Relaxed structures: Mg5SSe4

In Mg5SSe4, every Mg atom was replaced by Ca or Ba. Each began in the structure of Mg5SSe4, and the atoms and the lattice relaxed within its symmetry.

Mg5SSe4 (Immm), relaxed in r2SCAN (our DFT code):
{"group": "Immm", "cell": {"a": 3.83, "b": 5.423, "c": 19.169}, "sites": [["Mg", "2a", 0, 0, 0], ["Mg", "4i", 0, 0, 0.2015], ["Mg", "4i", 0, 0, 0.4055], ["S", "2d", 0, 0.5, 0], ["Se", "4j", 0, 0.5, 0.198], ["Se", "4j", 0, 0.5, 0.4009]]}

Mg5SSe4 (Immm), relaxed in OFR2 (VASP):
{"group": "Immm", "cell": {"a": 3.794, "b": 5.373, "c": 18.995}, "sites": [["Mg", "2a", 0, 0, 0], ["Mg", "4i", 0, 0, 0.2016], ["Mg", "4i", 0, 0, 0.4053], ["S", "2d", 0, 0.5, 0], ["Se", "4j", 0, 0.5, 0.1978], ["Se", "4j", 0, 0.5, 0.4007]]}

Ca5SSe4 (Immm), relaxed in PBEsol (our DFT code):
{"group": "Immm", "cell": {"a": 4.114, "b": 5.826, "c": 20.59}, "sites": [["Ca", "2a", 0, 0, 0], ["Ca", "4i", 0, 0, 0.2008], ["Ca", "4i", 0, 0, 0.4042], ["S", "2d", 0, 0.5, 0], ["Se", "4j", 0, 0.5, 0.1982], ["Se", "4j", 0, 0.5, 0.4005]]}

Ca5SSe4 (Immm), relaxed in OFR2 (VASP):
{"group": "Immm", "cell": {"a": 4.116, "b": 5.828, "c": 20.599}, "sites": [["Ca", "2a", 0, 0, 0], ["Ca", "4i", 0, 0, 0.2008], ["Ca", "4i", 0, 0, 0.4041], ["S", "2d", 0, 0.5, 0], ["Se", "4j", 0, 0.5, 0.1983], ["Se", "4j", 0, 0.5, 0.4005]]}

Ba5SSe4 (Immm), relaxed in OFR2 (VASP):
{"group": "Immm", "cell": {"a": 4.599, "b": 6.512, "c": 23.013}, "sites": [["Ba", "2a", 0, 0, 0], ["Ba", "4i", 0, 0, 0.2007], ["Ba", "4i", 0, 0, 0.4036], ["S", "2d", 0, 0.5, 0], ["Se", "4j", 0, 0.5, 0.1984], ["Se", "4j", 0, 0.5, 0.4004]]}
